Relaxed structures: Ca2Pt2GaSn3

In Ca2Pt2GaSn3 at 0.5 GPa, every Pt atom was replaced by Ni, Pd, Ag or Au. Each began in the structure of Ca2Pt2GaSn3, and the atoms and the lattice relaxed at 0.5 GPa within its symmetry.

Ca2Pt2GaSn3 (Cm), at 0.5 GPa, relaxed in HSE12s:
{"group": "Cm", "cell": {"a": 10.81, "b": 4.369, "c": 7.363, "beta": 90.01}, "sites": [["Ca", "2a", 0.1409, 0, 0.4778], ["Ca", "2a", 0.4997, 0.5, 0.9996], ["Ga", "2a", 0.2219, 0.5, 0.1959], ["Pt", "2a", 0.2735, 0, 0.0057], ["Pt", "2a", 0.3573, 0.5, 0.494], ["Sn", "2a", 0.2058, 0.5, 0.7984], ["Sn", "2a", 0.425, 0, 0.7019], ["Sn", "2a", 0.4322, 0, 0.292]]}

Ca2Ni2GaSn3 (Cm), at 0.5 GPa, relaxed in r2SCAN:
{"group": "Cm", "cell": {"a": 10.917, "b": 4.189, "c": 7.156, "beta": 90.46}, "sites": [["Ca", "2a", 0.0108, 0, 0.9998], ["Ca", "2a", 0.133, 0, 0.4798], ["Ga", "2a", 0.2312, 0.5, 0.194], ["Ni", "2a", 0.2777, 0, 0.0019], ["Ni", "2a", 0.3528, 0.5, 0.495], ["Sn", "2a", 0.2148, 0.5, 0.8013], ["Sn", "2a", 0.4176, 0, 0.2926], ["Sn", "2a", 0.4184, 0, 0.7008]]}

Ca2Ni2GaSn3 (Cm), at 0.5 GPa, relaxed in PBEsol:
{"group": "Cm", "cell": {"a": 10.74, "b": 4.17, "c": 7.118, "beta": 90.32}, "sites": [["Ca", "2a", 0.0094, 0, 0], ["Ca", "2a", 0.134, 0, 0.4803], ["Ga", "2a", 0.228, 0.5, 0.1952], ["Ni", "2a", 0.2775, 0, 0.0022], ["Ni", "2a", 0.3534, 0.5, 0.4943], ["Sn", "2a", 0.2134, 0.5, 0.8004], ["Sn", "2a", 0.4202, 0, 0.7013], ["Sn", "2a", 0.4203, 0, 0.2917]]}

Ca2Ni2GaSn3 (Cm), at 0.5 GPa, relaxed in HSE12s:
{"group": "Cm", "cell": {"a": 11.027, "b": 4.193, "c": 7.123, "beta": 90.8}, "sites": [["Ca", "2a", 0.013, 0, 0.9998], ["Ca", "2a", 0.131, 0, 0.4822], ["Ga", "2a", 0.2318, 0.5, 0.1935], ["Ni", "2a", 0.2775, 0, 0.9998], ["Ni", "2a", 0.3537, 0.5, 0.4958], ["Sn", "2a", 0.2159, 0.5, 0.8006], ["Sn", "2a", 0.4156, 0, 0.2927], ["Sn", "2a", 0.4176, 0, 0.7008]]}

Ca2Ni2GaSn3 (Cm), at 0.5 GPa, relaxed in HSE06:
{"group": "Cm", "cell": {"a": 10.987, "b": 4.205, "c": 7.113, "beta": 90.66}, "sites": [["Ca", "2a", 0.0117, 0, 0.9997], ["Ca", "2a", 0.132, 0, 0.4818], ["Ga", "2a", 0.2308, 0.5, 0.1941], ["Ni", "2a", 0.2773, 0, 0.0002], ["Ni", "2a", 0.3538, 0.5, 0.4955], ["Sn", "2a", 0.2146, 0.5, 0.8006], ["Sn", "2a", 0.4175, 0, 0.2922], ["Sn", "2a", 0.4185, 0, 0.7011]]}

Ca2Pd2GaSn3 (Cm), at 0.5 GPa, relaxed in r2SCAN:
{"group": "Cm", "cell": {"a": 10.83, "b": 4.454, "c": 7.252, "beta": 90.23}, "sites": [["Ca", "2a", 0.1435, 0, 0.5214], ["Ca", "2a", 0.4972, 0.5, 0.0014], ["Ga", "2a", 0.2161, 0.5, 0.8047], ["Pd", "2a", 0.2715, 0, 0.9913], ["Pd", "2a", 0.3596, 0.5, 0.5091], ["Sn", "2a", 0.2059, 0.5, 0.1993], ["Sn", "2a", 0.4265, 0, 0.2996], ["Sn", "2a", 0.436, 0, 0.7079]]}

Ca2Pd2GaSn3 (Cm), at 0.5 GPa, relaxed in PBEsol:
{"group": "Cm", "cell": {"a": 10.696, "b": 4.421, "c": 7.214, "beta": 90.37}, "sites": [["Ca", "2a", 0.1441, 0, 0.5213], ["Ca", "2a", 0.4962, 0.5, 0.0016], ["Ga", "2a", 0.2158, 0.5, 0.8033], ["Pd", "2a", 0.2713, 0, 0.9911], ["Pd", "2a", 0.3599, 0.5, 0.5093], ["Sn", "2a", 0.2051, 0.5, 0.1999], ["Sn", "2a", 0.4264, 0, 0.299], ["Sn", "2a", 0.4374, 0, 0.7092]]}

Ca2Pd2GaSn3 (Cm), at 0.5 GPa, relaxed in HSE12s:
{"group": "Cm", "cell": {"a": 10.838, "b": 4.473, "c": 7.251, "beta": 90.18}, "sites": [["Ca", "2a", 0.1422, 0, 0.482], ["Ca", "2a", 0.4981, 0.5, 0.9986], ["Ga", "2a", 0.2174, 0.5, 0.1945], ["Pd", "2a", 0.2718, 0, 0.0055], ["Pd", "2a", 0.3601, 0.5, 0.4919], ["Sn", "2a", 0.206, 0.5, 0.8007], ["Sn", "2a", 0.4267, 0, 0.6995], ["Sn", "2a", 0.4338, 0, 0.2926]]}

Ca2Pd2GaSn3 (Cm), at 0.5 GPa, relaxed in HSE06:
{"group": "Cm", "cell": {"a": 10.812, "b": 4.489, "c": 7.22, "beta": 90.05}, "sites": [["Ca", "2a", 0.1433, 0, 0.4818], ["Ca", "2a", 0.4968, 0.5, 0.9986], ["Ga", "2a", 0.2166, 0.5, 0.195], ["Pd", "2a", 0.2712, 0, 0.0056], ["Pd", "2a", 0.3607, 0.5, 0.4916], ["Sn", "2a", 0.2053, 0.5, 0.8009], ["Sn", "2a", 0.4273, 0, 0.6998], ["Sn", "2a", 0.4351, 0, 0.2919]]}

Ca2Ag2GaSn3 (Cm), at 0.5 GPa, relaxed in r2SCAN:
{"group": "Cm", "cell": {"a": 11.372, "b": 4.62, "c": 7.193, "beta": 93.47}, "sites": [["Ag", "2a", 0.2641, 0, 0.9812], ["Ag", "2a", 0.3618, 0.5, 0.518], ["Ca", "2a", 0.1505, 0, 0.5194], ["Ca", "2a", 0.4862, 0.5, 0.0035], ["Ga", "2a", 0.2019, 0.5, 0.8031], ["Sn", "2a", 0.1962, 0.5, 0.2008], ["Sn", "2a", 0.4401, 0, 0.2992], ["Sn", "2a", 0.4555, 0, 0.7095]]}

Ca2Ag2GaSn3 (Cm), at 0.5 GPa, relaxed in PBEsol:
{"group": "Cm", "cell": {"a": 11.212, "b": 4.55, "c": 7.181, "beta": 93.2}, "sites": [["Ag", "2a", 0.2641, 0, 0.981], ["Ag", "2a", 0.3635, 0.5, 0.5164], ["Ca", "2a", 0.15, 0, 0.5191], ["Ca", "2a", 0.4871, 0.5, 0.0059], ["Ga", "2a", 0.2053, 0.5, 0.7992], ["Sn", "2a", 0.1974, 0.5, 0.2005], ["Sn", "2a", 0.4359, 0, 0.2993], ["Sn", "2a", 0.4529, 0, 0.7133]]}

Ca2Ag2GaSn3 (Cm), at 0.5 GPa, relaxed in HSE12s:
{"group": "Cm", "cell": {"a": 11.441, "b": 4.699, "c": 7.14, "beta": 91.23}, "sites": [["Ag", "2a", 0.2641, 0, 0.9821], ["Ag", "2a", 0.3633, 0.5, 0.5186], ["Ca", "2a", 0.1502, 0, 0.5159], ["Ca", "2a", 0.4859, 0.5, 0.0045], ["Ga", "2a", 0.1996, 0.5, 0.8025], ["Sn", "2a", 0.1969, 0.5, 0.201], ["Sn", "2a", 0.4408, 0, 0.2993], ["Sn", "2a", 0.4555, 0, 0.7107]]}

Ca2Ag2GaSn3 (Cm), at 0.5 GPa, relaxed in HSE06:
{"group": "Cm", "cell": {"a": 11.418, "b": 4.68, "c": 7.138, "beta": 91.3}, "sites": [["Ag", "2a", 0.2633, 0, 0.9822], ["Ag", "2a", 0.3642, 0.5, 0.518], ["Ca", "2a", 0.1502, 0, 0.5166], ["Ca", "2a", 0.486, 0.5, 0.0045], ["Ga", "2a", 0.2006, 0.5, 0.8016], ["Sn", "2a", 0.1973, 0.5, 0.2017], ["Sn", "2a", 0.4398, 0, 0.2986], ["Sn", "2a", 0.4548, 0, 0.7115]]}

Ca2Au2GaSn3 (Cm), at 0.5 GPa, relaxed in r2SCAN:
{"group": "Cm", "cell": {"a": 11.421, "b": 4.492, "c": 7.359, "beta": 97.8}, "sites": [["Au", "2a", 0.245, 0, 0.989], ["Au", "2a", 0.3627, 0.5, 0.5179], ["Ca", "2a", 0.1578, 0, 0.5242], ["Ca", "2a", 0.4754, 0.5, 0.9993], ["Ga", "2a", 0.216, 0.5, 0.8002], ["Sn", "2a", 0.1938, 0.5, 0.2028], ["Sn", "2a", 0.4358, 0, 0.3012], ["Sn", "2a", 0.4697, 0, 0.7001]]}

Ca2Au2GaSn3 (Cm), at 0.5 GPa, relaxed in PBEsol:
{"group": "Cm", "cell": {"a": 11.116, "b": 4.48, "c": 7.314, "beta": 95.81}, "sites": [["Au", "2a", 0.2615, 0, 0.9775], ["Au", "2a", 0.3615, 0.5, 0.5165], ["Ca", "2a", 0.1495, 0, 0.5232], ["Ca", "2a", 0.4868, 0.5, 0.008], ["Ga", "2a", 0.2124, 0.5, 0.7951], ["Sn", "2a", 0.1975, 0.5, 0.198], ["Sn", "2a", 0.4333, 0, 0.3018], ["Sn", "2a", 0.4537, 0, 0.7146]]}

Ca2Au2GaSn3 (Cm), at 0.5 GPa, relaxed in HSE12s:
{"group": "Cm", "cell": {"a": 11.309, "b": 4.532, "c": 7.37, "beta": 96.0}, "sites": [["Au", "2a", 0.2584, 0, 0.9823], ["Au", "2a", 0.3628, 0.5, 0.5145], ["Ca", "2a", 0.1513, 0, 0.5229], ["Ca", "2a", 0.4856, 0.5, 0.0046], ["Ga", "2a", 0.2099, 0.5, 0.8009], ["Sn", "2a", 0.1983, 0.5, 0.1996], ["Sn", "2a", 0.4359, 0, 0.3022], ["Sn", "2a", 0.454, 0, 0.7076]]}

Ca2Au2GaSn3 (Cm), at 0.5 GPa, relaxed in HSE06:
{"group": "Cm", "cell": {"a": 11.289, "b": 4.524, "c": 7.37, "beta": 95.89}, "sites": [["Au", "2a", 0.2586, 0, 0.9818], ["Au", "2a", 0.3631, 0.5, 0.5142], ["Ca", "2a", 0.1511, 0, 0.523], ["Ca", "2a", 0.4857, 0.5, 0.0055], ["Ga", "2a", 0.2105, 0.5, 0.7995], ["Sn", "2a", 0.1983, 0.5, 0.1994], ["Sn", "2a", 0.4353, 0, 0.3022], ["Sn", "2a", 0.4536, 0, 0.7091]]}
